Relaxed structures: Ir6CoGa5

Films of Ir6CoGa5 with (001) faces were cut to different thicknesses. Each has the bulk's composition, and bare surfaces. Indices refer to the conventional cell of the ordered crystal (Immm). On the cubic axes of the simpler crystal in which Co and Ga aren't told apart, (001) is of the type {110}. The in-plane lattice was held at the bulk's, and all atoms relaxed.

The (001) surface of Ir6CoGa5 (Immm), 6.4 Å film, spin-polarized, relaxed in PBEsol:
12
Lattice="4.2319 0 0 0 6.0081 0 0 0 17.2702" pbc="T T F"
Ga 0 0 6.273
Ga 0 3.004 6.445
Ir 2.116 1.482 6.654
Ir 2.116 4.526 6.654
Ga 2.116 0 8.635
Ir 0 1.543 8.635
Co 2.116 3.004 8.635
Ir 0 4.465 8.635
Ir 2.116 1.482 10.616
Ir 2.116 4.526 10.616
Ga 0 3.004 10.825
Ga 0 0 10.997

The (001) surface of Ir6CoGa5 (Immm), 12.7 Å film, spin-polarized, relaxed in PBEsol:
24
Lattice="4.2319 0 0 0 6.0081 0 0 0 23.6443" pbc="T T F"
Ga 0 0 6.219
Ga 0 3.004 6.419
Ir 2.116 1.477 6.656
Ir 2.116 4.531 6.656
Co 2.116 3.004 8.614
Ga 2.116 0 8.653
Ir 0 1.511 8.68
Ir 0 4.497 8.68
Ga 0 0 10.748
Ga 0 3.004 10.695
Ir 2.116 1.504 10.779
Ir 2.116 4.504 10.779
Ga 2.116 0 12.949
Ir 0 1.5 12.865
Ga 2.116 3.004 12.897
Ir 0 4.508 12.865
Co 0 0 15.03
Ir 2.116 1.493 14.965
Ga 0 3.004 14.991
Ir 2.116 4.515 14.965
Ir 0 1.527 16.988
Ir 0 4.481 16.988
Ga 2.116 0 17.226
Ga 2.116 3.004 17.426

The (001) surface of Ir6CoGa5 (Immm), 19.1 Å film, spin-polarized, relaxed in PBEsol:
36
Lattice="4.2319 0 0 0 6.0081 0 0 0 30.0183" pbc="T T F"
Ga 0 0 6.217
Ga 0 3.004 6.413
Ir 2.116 1.479 6.654
Ir 2.116 4.529 6.654
Co 2.116 3.004 8.615
Ga 2.116 0 8.65
Ir 0 1.51 8.677
Ir 0 4.498 8.677
Ga 0 0 10.745
Ga 0 3.004 10.689
Ir 2.116 1.499 10.79
Ir 2.116 4.509 10.79
Ga 2.116 0 12.943
Ir 0 1.504 12.887
Ga 2.116 3.004 12.878
Ir 0 4.504 12.887
Co 0 0 15.009
Ir 2.116 1.507 15.009
Ga 0 3.004 15.009
Ir 2.116 4.501 15.009
Ga 2.116 0 17.075
Ir 0 1.504 17.131
Ga 2.116 3.004 17.141
Ir 0 4.504 17.131
Ir 2.116 1.499 19.228
Ir 2.116 4.509 19.228
Ga 0 0 19.273
Ga 0 3.004 19.329
Ir 0 1.51 21.341
Ir 0 4.498 21.341
Ga 2.116 0 21.368
Co 2.116 3.004 21.403
Ir 2.116 1.479 23.364
Ir 2.116 4.529 23.364
Ga 0 3.004 23.605
Ga 0 0 23.802
